Relaxed structures: ZrWSe4

In ZrWSe4, every Se atom was replaced by S or Te. Each began in the structure of ZrWSe4, and the atoms and the lattice relaxed within its symmetry.

ZrWSe4 (Pc), relaxed in PBE (VASP):
{"group": "Pc", "cell": {"a": 6.446, "b": 6.37, "c": 6.759, "beta": 100.81}, "sites": [["Se", "2a", 0.0815, 0.0648, 0.3705], ["Se", "2a", 0.4261, 0.4919, 0.9768], ["Se", "2a", 0.5529, 0.0025, 0.0125], ["Se", "2a", 0.9465, 0.4138, 0.6485], ["W", "2a", 0.2846, 0.19, 0.7062], ["Zr", "2a", 0.7085, 0.3148, 0.2856]]}

ZrWS4 (Pc), relaxed in PBE (VASP):
{"group": "Pc", "cell": {"a": 6.123, "b": 6.055, "c": 6.41, "beta": 101.16}, "sites": [["S", "2a", 0.0831, 0.0646, 0.3705], ["S", "2a", 0.4251, 0.493, 0.9757], ["S", "2a", 0.551, 0.0011, 0.0132], ["S", "2a", 0.9487, 0.4148, 0.6489], ["W", "2a", 0.2838, 0.1905, 0.7064], ["Zr", "2a", 0.7083, 0.3147, 0.2852]]}

ZrWTe4 (Pc), relaxed in PBE (VASP):
{"group": "Pc", "cell": {"a": 6.942, "b": 6.801, "c": 7.316, "beta": 100.68}, "sites": [["Te", "2a", 0.0794, 0.0619, 0.3724], ["Te", "2a", 0.4284, 0.4919, 0.9777], ["Te", "2a", 0.5507, 0.0021, 0.012], ["Te", "2a", 0.9466, 0.4161, 0.645], ["W", "2a", 0.2855, 0.1911, 0.7075], ["Zr", "2a", 0.7094, 0.3102, 0.2855]]}

ZrWS4 (Pc), held on the lattice of ZrWSe4, relaxed in r2SCAN (VASP):
{"group": "Pc", "cell": {"a": 6.409, "b": 6.382, "c": 6.71, "beta": 100.54}, "sites": [["S", "2a", 0.0751, 0.0619, 0.3959], ["S", "2a", 0.4555, 0.4551, 0.9251], ["S", "2a", 0.5295, 0.0126, 0.5393], ["S", "2a", 0.9512, 0.4174, 0.636], ["W", "2a", 0.2697, 0.1616, 0.7281], ["Zr", "2a", 0.719, 0.3226, 0.2755]]}

ZrWS4 (Pc), held on the lattice of ZrWSe4, relaxed in PBE (VASP):
{"group": "Pc", "cell": {"a": 6.446, "b": 6.37, "c": 6.759, "beta": 100.81}, "sites": [["S", "2a", 0.0739, 0.0617, 0.3972], ["S", "2a", 0.459, 0.4546, 0.9228], ["S", "2a", 0.5256, 0.0103, 0.5417], ["S", "2a", 0.9515, 0.4151, 0.6353], ["W", "2a", 0.2691, 0.162, 0.7286], ["Zr", "2a", 0.7209, 0.3239, 0.2743]]}
